Relaxed structures: VB2

In VB2, a fraction x of the V atoms was replaced by Nb. Every composition used one cell of 9 atoms with 3 of these sites, and the atoms and the lattice relaxed.

NbV2B6 (R-3m), relaxed in r2SCAN (VASP):
{"group": "R-3m", "cell": {"a": 5.251, "c": 9.421}, "sites": [["B", "18g", 0, 0.3302, 0.5], ["Nb", "3a", 0, 0, 0], ["V", "6c", 0, 0, 0.3313]]}

Nb2VB6 (R-3m), relaxed in r2SCAN (VASP):
{"group": "R-3m", "cell": {"a": 5.314, "c": 9.731}, "sites": [["B", "18f", 0, 0.3361, 0], ["Nb", "6c", 0, 0, 0.1649], ["V", "3b", 0, 0, 0.5]]}
